Crystal record: In2GaSbAs2 (Cm)

In2GaSbAs2 was derived from In2GaPAs2 (Cm; itself made from InAs by substitution) by replacing P by Sb.

Structure relaxed by PBEsol in the program VASP. Relaxed separately: the machine-learned potential PET-OMat-S.

Computing times, on virtual CPUs of a shared server
Method | k-points | One run
PBEsol (VASP) | 6×6×5 | not given
rSCAN (GPAW) | 6×6×5 | 9.5 min on 6 CPUs
PET-OMat-S | n/a | under 1 s on 1 CPU
One run is the wall time to compute the 6-atom cell from scratch, at fixed geometry with those k-points, plus any analysis of its bands, orbitals and charges, which differs between methods.

The crystal is monoclinic, Cm (No. 8), with a = 14.283 Å, b = 4.299 Å, c = 6.092 Å, β = 115.0°. Its sites are Sb 2a (0.3266, 0, 0.312); Ga 2a (0.1585, 0, 0.899); As 2a (0.0083, 0, 0.996), 2a (0.6644, 0, 0.688); In 2a (0.8313, 0, 0.604), 2a (0.5110, 0, 0.251). Ga has 3 As at 2.45 to 2.52 and 1 Sb at 2.64 Å.

Property | PBEsol | PET-OMat-S
Formation energy (eV/atom) | −0.158 | −0.193
Volume per atom (Å³) | 28.25 | 29.69
Bulk modulus (GPa) | n/a | 46

It has no band gap in PBEsol.

At 0 K, PET-OMat-S finds no imaginary vibration in a supercell of 48 atoms.